Relaxed structures: Ge2SnSiO8

Biaxial strain was applied to Ge2SnSiO8 in the (001) plane. Positive strain is tensile. Indices refer to the conventional cell of the ordered crystal (Pm). The atoms and the rest of the lattice relaxed, so that the only stress is the imposed one.

Ge2SnSiO8 (Pm), -1% biaxial strain in the (001) plane, relaxed in PBEsol (GPAW):
{"group": "Pm", "cell": {"a": 4.402, "b": 2.896, "c": 9.068, "beta": 90.54}, "sites": [["Ge", "1a", 0.9996, 0, 0.6137], ["Ge", "1b", 0.4993, 0.5, 0.368], ["O", "1a", 0.2812, 0, 0.7754], ["O", "1a", 0.2913, 0, 0.2753], ["O", "1a", 0.6942, 0, 0.4623], ["O", "1a", 0.7313, 0, 0.988], ["O", "1b", 0.1859, 0.5, 0.0501], ["O", "1b", 0.2003, 0.5, 0.5215], ["O", "1b", 0.8035, 0.5, 0.7064], ["O", "1b", 0.8094, 0.5, 0.2215], ["Si", "1a", 0.0014, 0, 0.1355], ["Sn", "1b", 0.5024, 0.5, 0.8821]]}

Ge2SnSiO8 (Pm), -0.5% biaxial strain in the (001) plane, relaxed in PBEsol (GPAW):
{"group": "Pm", "cell": {"a": 4.424, "b": 2.911, "c": 9.015, "beta": 90.58}, "sites": [["Ge", "1a", 0.9999, 0, 0.6137], ["Ge", "1b", 0.4991, 0.5, 0.3681], ["O", "1a", 0.2853, 0, 0.774], ["O", "1a", 0.2935, 0, 0.2741], ["O", "1a", 0.6913, 0, 0.4637], ["O", "1a", 0.7283, 0, 0.9891], ["O", "1b", 0.1826, 0.5, 0.0488], ["O", "1b", 0.1977, 0.5, 0.5202], ["O", "1b", 0.8076, 0.5, 0.7078], ["O", "1b", 0.8114, 0.5, 0.2228], ["Si", "1a", 0.0011, 0, 0.1355], ["Sn", "1b", 0.5024, 0.5, 0.8821]]}

Ge2SnSiO8 (Pm), +0.5% biaxial strain in the (001) plane, relaxed in PBEsol (GPAW):
{"group": "Pm", "cell": {"a": 4.469, "b": 2.94, "c": 8.912, "beta": 90.67}, "sites": [["Ge", "1a", 0.0003, 0, 0.6138], ["Ge", "1b", 0.4988, 0.5, 0.3683], ["O", "1a", 0.2922, 0, 0.7715], ["O", "1a", 0.2968, 0, 0.272], ["O", "1a", 0.6863, 0, 0.4661], ["O", "1a", 0.7234, 0, 0.9909], ["O", "1b", 0.1769, 0.5, 0.0463], ["O", "1b", 0.1933, 0.5, 0.518], ["O", "1b", 0.8145, 0.5, 0.225], ["O", "1b", 0.8146, 0.5, 0.7104], ["Si", "1a", 0.0005, 0, 0.1355], ["Sn", "1b", 0.5024, 0.5, 0.882]]}

Ge2SnSiO8 (Pm), +1% biaxial strain in the (001) plane, relaxed in PBEsol (GPAW):
{"group": "Pm", "cell": {"a": 4.491, "b": 2.955, "c": 8.861, "beta": 90.71}, "sites": [["Ge", "1a", 0.0005, 0, 0.6138], ["Ge", "1b", 0.4986, 0.5, 0.3684], ["O", "1a", 0.295, 0, 0.7705], ["O", "1a", 0.2981, 0, 0.2711], ["O", "1a", 0.6843, 0, 0.4672], ["O", "1a", 0.7215, 0, 0.9916], ["O", "1b", 0.1745, 0.5, 0.0453], ["O", "1b", 0.1916, 0.5, 0.5171], ["O", "1b", 0.8157, 0.5, 0.226], ["O", "1b", 0.8176, 0.5, 0.7116], ["Si", "1a", 0.0002, 0, 0.1354], ["Sn", "1b", 0.5024, 0.5, 0.882]]}

Ge2SnSiO8 (Pm), +1% biaxial strain in the (001) plane, other dimensions held, relaxed in PBEsol (GPAW):
{"group": "Pm", "cell": {"a": 4.491, "b": 2.955, "c": 8.963, "beta": 90.63}, "sites": [["Ge", "1a", 0.0005, 0, 0.6138], ["Ge", "1b", 0.4987, 0.5, 0.3682], ["O", "1a", 0.2931, 0, 0.7719], ["O", "1a", 0.2964, 0, 0.2722], ["O", "1a", 0.6861, 0, 0.4657], ["O", "1a", 0.7231, 0, 0.9907], ["O", "1b", 0.1764, 0.5, 0.0466], ["O", "1b", 0.1933, 0.5, 0.5183], ["O", "1b", 0.8141, 0.5, 0.2247], ["O", "1b", 0.8155, 0.5, 0.7102], ["Si", "1a", 0.0003, 0, 0.1354], ["Sn", "1b", 0.5025, 0.5, 0.8821]]}
